Relaxed structures: Pb3Sn2Se5

In Pb3Sn2Se5, every Pb atom was replaced by Zn, Ge or Hg. Each began in the structure of Pb3Sn2Se5, and the atoms and the lattice relaxed within its symmetry.

Zn3Sn2Se5 (I4/mmm), unstable to distortion according to a learned potential, relaxed in PBEsol (VASP):
{"group": "I4/mmm", "cell": {"a": 3.973, "c": 27.453}, "sites": [["Se", "2b", 0, 0, 0.5], ["Se", "4e", 0, 0, 0.1045], ["Se", "4e", 0, 0, 0.2942], ["Sn", "4e", 0, 0, 0.3969], ["Zn", "2a", 0, 0, 0], ["Zn", "4e", 0, 0, 0.2018]]}

Ge3Sn2Se5 (I4/mmm), unstable to distortion according to a learned potential, relaxed in r2SCAN (VASP):
{"group": "I4/mmm", "cell": {"a": 4.107, "c": 29.515}, "sites": [["Ge", "2a", 0, 0, 0], ["Ge", "4e", 0, 0, 0.207], ["Se", "2b", 0, 0, 0.5], ["Se", "4e", 0, 0, 0.0943], ["Se", "4e", 0, 0, 0.294], ["Sn", "4e", 0, 0, 0.4025]]}

Ge3Sn2Se5 (I4/mmm), unstable to distortion according to a learned potential, relaxed in PBEsol (VASP):
{"group": "I4/mmm", "cell": {"a": 4.059, "c": 28.726}, "sites": [["Ge", "2a", 0, 0, 0], ["Ge", "4e", 0, 0, 0.2036], ["Se", "2b", 0, 0, 0.5], ["Se", "4e", 0, 0, 0.0985], ["Se", "4e", 0, 0, 0.2958], ["Sn", "4e", 0, 0, 0.4]]}

Hg3Sn2Se5 (I4/mmm), unstable to distortion according to a learned potential, relaxed in PBEsol (VASP):
{"group": "I4/mmm", "cell": {"a": 4.088, "c": 28.819}, "sites": [["Hg", "2a", 0, 0, 0], ["Hg", "4e", 0, 0, 0.201], ["Se", "2b", 0, 0, 0.5], ["Se", "4e", 0, 0, 0.1007], ["Se", "4e", 0, 0, 0.2998], ["Sn", "4e", 0, 0, 0.399]]}

Hg3Sn2Se5 (I4/mmm), held on the lattice of Pb3Sn2Se5, relaxed in r2SCAN (VASP):
{"group": "I4/mmm", "cell": {"a": 4.326, "c": 30.589}, "sites": [["Hg", "2a", 0, 0, 0], ["Hg", "4e", 0, 0, 0.2031], ["Se", "2b", 0, 0, 0.5], ["Se", "4e", 0, 0, 0.1104], ["Se", "4e", 0, 0, 0.2962], ["Sn", "4e", 0, 0, 0.3927]]}

Hg3Sn2Se5 (I4/mmm), held on the lattice of Pb3Sn2Se5, relaxed in PBEsol (VASP):
{"group": "I4/mmm", "cell": {"a": 4.269, "c": 30.204}, "sites": [["Hg", "2a", 0, 0, 0], ["Hg", "4e", 0, 0, 0.2022], ["Se", "2b", 0, 0, 0.5], ["Se", "4e", 0, 0, 0.1067], ["Se", "4e", 0, 0, 0.2973], ["Sn", "4e", 0, 0, 0.3958]]}
